Relaxed structures: IrO2

The amount of Br in IrO2 was varied, by putting it in place of one O atom in cells of 24 and 12 atoms. In each cell the atoms and the lattice relaxed.

IrO2 (Pa-3), relaxed in HISS:
{"group": "Pa-3", "cell": {"a": 4.832}, "sites": [["Ir", "4a", 0, 0, 0], ["O", "8c", 0.1513, 0.6513, 0.8487]]}

Br substituting for O in IrO2 (Pa-3), 6.25% Br, relaxed in r2SCAN:
{"group": "R3", "cell": {"a": 7.133, "c": 16.807}, "sites": [["Br", "3a", 0, 0, 0.8155], ["Ir", "3a", 0, 0, 0.5004], ["Ir", "3a", 0, 0, 0.9996], ["Ir", "9b", 0.0036, 0.5021, 0.0002], ["Ir", "9b", 0.1779, 0.8203, 0.8345], ["O", "3a", 0, 0, 0.1805], ["O", "3a", 0, 0, 0.3272], ["O", "3a", 0, 0, 0.6689], ["O", "9b", 0.0273, 0.2593, 0.4424], ["O", "9b", 0.0399, 0.2767, 0.9438], ["O", "9b", 0.1034, 0.7067, 0.2249], ["O", "9b", 0.1055, 0.6998, 0.7234]]}

Br substituting for O in IrO2 (Pa-3), 6.25% Br, relaxed in PBEsol:
{"group": "R3", "cell": {"a": 7.104, "c": 16.729}, "sites": [["Br", "3a", 0, 0, 0.8135], ["Ir", "3a", 0, 0, 0.5007], ["Ir", "3a", 0, 0, 0.9992], ["Ir", "9b", 0.0034, 0.5019, 0.0004], ["Ir", "9b", 0.1777, 0.8202, 0.8347], ["O", "3a", 0, 0, 0.1819], ["O", "3a", 0, 0, 0.3273], ["O", "3a", 0, 0, 0.6678], ["O", "9b", 0.0269, 0.2593, 0.4426], ["O", "9b", 0.039, 0.2756, 0.9437], ["O", "9b", 0.1033, 0.706, 0.2251], ["O", "9b", 0.1051, 0.6992, 0.7234]]}

Br substituting for O in IrO2 (Pa-3), 6.25% Br, relaxed in HSE06:
{"group": "R3", "cell": {"a": 7.118, "c": 16.575}, "sites": [["Br", "3a", 0, 0, 0.8184], ["Ir", "3a", 0, 0, 0.5006], ["Ir", "3a", 0, 0, 0.9987], ["Ir", "9b", 0.0041, 0.5021, 0.0005], ["Ir", "9b", 0.1772, 0.8203, 0.8337], ["O", "3a", 0, 0, 0.1769], ["O", "3a", 0, 0, 0.3262], ["O", "3a", 0, 0, 0.6758], ["O", "9b", 0.0277, 0.2593, 0.4418], ["O", "9b", 0.0403, 0.2797, 0.9444], ["O", "9b", 0.1024, 0.6988, 0.722], ["O", "9b", 0.104, 0.7069, 0.2254]]}

Br substituting for O in IrO2 (Pa-3), 6.25% Br, relaxed in HISS:
{"group": "R3", "cell": {"a": 7.123, "c": 16.401}, "sites": [["Br", "3a", 0, 0, 0.8235], ["Ir", "3a", 0, 0, 0.5005], ["Ir", "3a", 0, 0, 0.9986], ["Ir", "9b", 0.0037, 0.5026, 0.0007], ["Ir", "9b", 0.178, 0.8211, 0.8334], ["O", "3a", 0, 0, 0.1732], ["O", "3a", 0, 0, 0.3258], ["O", "3a", 0, 0, 0.6756], ["O", "9b", 0.029, 0.2611, 0.4407], ["O", "9b", 0.0402, 0.2831, 0.9458], ["O", "9b", 0.0996, 0.6995, 0.7208], ["O", "9b", 0.1029, 0.7079, 0.2262]]}

Br substituting for O in IrO2 (Pa-3), 12.5% Br, relaxed in r2SCAN:
{"group": "R3", "cell": {"a": 7.334, "c": 8.405}, "sites": [["Br", "3a", 0, 0, 0.3529], ["Ir", "3a", 0, 0, 0.9994], ["Ir", "9b", 0.1772, 0.3564, 0.332], ["O", "3a", 0, 0, 0.6573], ["O", "9b", 0.0334, 0.7611, 0.1112], ["O", "9b", 0.1088, 0.4029, 0.5536]]}

Br substituting for O in IrO2 (Pa-3), 12.5% Br, relaxed in PBEsol:
{"group": "R3", "cell": {"a": 7.306, "c": 8.349}, "sites": [["Br", "3a", 0, 0, 0.3547], ["Ir", "3a", 0, 0, 0.9999], ["Ir", "9b", 0.1769, 0.3564, 0.3313], ["O", "3a", 0, 0, 0.6573], ["O", "9b", 0.0329, 0.7613, 0.1111], ["O", "9b", 0.1085, 0.4035, 0.5536]]}

Br substituting for O in IrO2 (Pa-3), 12.5% Br, relaxed in HSE06:
{"group": "R3", "cell": {"a": 7.299, "c": 8.331}, "sites": [["Br", "3a", 0, 0, 0.3514], ["Ir", "3a", 0, 0, 0.0002], ["Ir", "9b", 0.1769, 0.3562, 0.3325], ["O", "3a", 0, 0, 0.6543], ["O", "9b", 0.0347, 0.7609, 0.1112], ["O", "9b", 0.1087, 0.4023, 0.5543]]}

Br substituting for O in IrO2 (Pa-3), 12.5% Br, relaxed in HISS:
{"group": "R3", "cell": {"a": 7.28, "c": 8.273}, "sites": [["Br", "3a", 0, 0, 0.3501], ["Ir", "3a", 0, 0, 0.0003], ["Ir", "9b", 0.1766, 0.3559, 0.3327], ["O", "3a", 0, 0, 0.6544], ["O", "9b", 0.035, 0.76, 0.1111], ["O", "9b", 0.1077, 0.4007, 0.5546]]}
